Relaxed structures: AgPt3

A uniaxial stress strained AgPt3 along [001]. Positive strain is tensile. The atoms and the rest of the lattice relaxed, so that the only stress is the imposed one.

AgPt3 (Pm-3m), -1.5% uniaxial strain along [001], relaxed in r2SCAN (VASP):
{"group": "P4/mmm", "cell": {"a": 3.998, "c": 3.913}, "sites": [["Ag", "1a", 0, 0, 0], ["Pt", "1c", 0.5, 0.5, 0], ["Pt", "2e", 0, 0.5, 0.5]]}

AgPt3 (Pm-3m), -1.5% uniaxial strain along [001], relaxed in PBEsol (VASP):
{"group": "P4/mmm", "cell": {"a": 3.964, "c": 3.88}, "sites": [["Ag", "1a", 0, 0, 0], ["Pt", "1c", 0.5, 0.5, 0], ["Pt", "2e", 0, 0.5, 0.5]]}

AgPt3 (Pm-3m), -1.5% uniaxial strain along [001], relaxed in PBE (CP2K):
{"group": "P4/mmm", "cell": {"a": 4.027, "c": 3.941}, "sites": [["Ag", "1a", 0, 0, 0], ["Pt", "1c", 0.5, 0.5, 0], ["Pt", "2e", 0, 0.5, 0.5]]}

AgPt3 (Pm-3m), -3% uniaxial strain along [001], relaxed in r2SCAN (VASP):
{"group": "P4/mmm", "cell": {"a": 4.026, "c": 3.853}, "sites": [["Ag", "1a", 0, 0, 0], ["Pt", "1c", 0.5, 0.5, 0], ["Pt", "2e", 0, 0.5, 0.5]]}

AgPt3 (Pm-3m), -3% uniaxial strain along [001], relaxed in PBEsol (VASP):
{"group": "P4/mmm", "cell": {"a": 3.991, "c": 3.821}, "sites": [["Ag", "1a", 0, 0, 0], ["Pt", "1c", 0.5, 0.5, 0], ["Pt", "2e", 0, 0.5, 0.5]]}

AgPt3 (Pm-3m), -3% uniaxial strain along [001], relaxed in PBE (CP2K):
{"group": "P4/mmm", "cell": {"a": 4.054, "c": 3.881}, "sites": [["Ag", "1a", 0, 0, 0], ["Pt", "1c", 0.5, 0.5, 0], ["Pt", "2e", 0, 0.5, 0.5]]}

AgPt3 (Pm-3m), -4.5% uniaxial strain along [001], relaxed in r2SCAN (VASP):
{"group": "P4/mmm", "cell": {"a": 4.056, "c": 3.794}, "sites": [["Ag", "1a", 0, 0, 0], ["Pt", "1c", 0.5, 0.5, 0], ["Pt", "2e", 0, 0.5, 0.5]]}

AgPt3 (Pm-3m), -4.5% uniaxial strain along [001], relaxed in PBEsol (VASP):
{"group": "P4/mmm", "cell": {"a": 4.021, "c": 3.761}, "sites": [["Ag", "1a", 0, 0, 0], ["Pt", "1c", 0.5, 0.5, 0], ["Pt", "2e", 0, 0.5, 0.5]]}

AgPt3 (Pm-3m), -4.5% uniaxial strain along [001], relaxed in PBE (CP2K):
{"group": "P4/mmm", "cell": {"a": 4.084, "c": 3.821}, "sites": [["Ag", "1a", 0, 0, 0], ["Pt", "1c", 0.5, 0.5, 0], ["Pt", "2e", 0, 0.5, 0.5]]}

AgPt3 (Pm-3m), -4.5% uniaxial strain along [001], other dimensions held, relaxed in r2SCAN (VASP):
{"group": "P4/mmm", "cell": {"a": 3.972, "c": 3.794}, "sites": [["Ag", "1a", 0, 0, 0], ["Pt", "1c", 0.5, 0.5, 0], ["Pt", "2e", 0, 0.5, 0.5]]}

AgPt3 (Pm-3m), -4.5% uniaxial strain along [001], other dimensions held, relaxed in PBEsol (VASP):
{"group": "P4/mmm", "cell": {"a": 3.939, "c": 3.761}, "sites": [["Ag", "1a", 0, 0, 0], ["Pt", "1c", 0.5, 0.5, 0], ["Pt", "2e", 0, 0.5, 0.5]]}

AgPt3 (Pm-3m), -4.5% uniaxial strain along [001], other dimensions held, relaxed in PBE (CP2K):
{"group": "P4/mmm", "cell": {"a": 4.001, "c": 3.821}, "sites": [["Ag", "1a", 0, 0, 0], ["Pt", "1c", 0.5, 0.5, 0], ["Pt", "2e", 0, 0.5, 0.5]]}
